Relaxed structures: HfO2

In HfO2, every Hf atom was replaced by Ti or Zr. Each began in the structure of HfO2, and the atoms and the lattice relaxed within its symmetry.

HfO2 (Fm-3m), unstable to distortion according to a learned potential, relaxed in revPBE (ABINIT):
{"group": "Fm-3m", "cell": {"a": 5.105}, "sites": [["Hf", "4a", 0, 0, 0], ["O", "8c", 0.25, 0.25, 0.25]]}

HfO2 (Fm-3m), unstable to distortion according to a learned potential, relaxed in SCAN (GPAW):
{"group": "Fm-3m", "cell": {"a": 5.041}, "sites": [["Hf", "4a", 0, 0, 0], ["O", "8c", 0.25, 0.25, 0.25]]}

TiO2 (Fm-3m), unstable to distortion according to a learned potential, relaxed in revPBE (ABINIT):
{"group": "Fm-3m", "cell": {"a": 4.853}, "sites": [["O", "8c", 0.25, 0.25, 0.25], ["Ti", "4a", 0, 0, 0]]}

TiO2 (Fm-3m), unstable to distortion according to a learned potential, relaxed in SCAN (GPAW):
{"group": "Fm-3m", "cell": {"a": 4.796}, "sites": [["O", "8c", 0.25, 0.25, 0.25], ["Ti", "4a", 0, 0, 0]]}

ZrO2 (Fm-3m), unstable to distortion according to a learned potential, relaxed in revPBE (ABINIT):
{"group": "Fm-3m", "cell": {"a": 5.142}, "sites": [["O", "8c", 0.25, 0.25, 0.25], ["Zr", "4a", 0, 0, 0]]}

ZrO2 (Fm-3m), unstable to distortion according to a learned potential, relaxed in SCAN (GPAW):
{"group": "Fm-3m", "cell": {"a": 5.073}, "sites": [["O", "8c", 0.25, 0.25, 0.25], ["Zr", "4a", 0, 0, 0]]}

TiO2 (Fm-3m), held on the lattice of HfO2, relaxed in PBE (VASP):
{"group": "Fm-3m", "cell": {"a": 5.072}, "sites": [["O", "8c", 0.25, 0.25, 0.25], ["Ti", "4a", 0, 0, 0]]}

TiO2 (Fm-3m), held on the lattice of HfO2, relaxed in revPBE (ABINIT):
{"group": "Fm-3m", "cell": {"a": 5.105}, "sites": [["O", "8c", 0.25, 0.25, 0.25], ["Ti", "4a", 0, 0, 0]]}

TiO2 (Fm-3m), held on the lattice of HfO2, relaxed in SCAN (GPAW):
{"group": "Fm-3m", "cell": {"a": 5.041}, "sites": [["O", "8c", 0.25, 0.25, 0.25], ["Ti", "4a", 0, 0, 0]]}
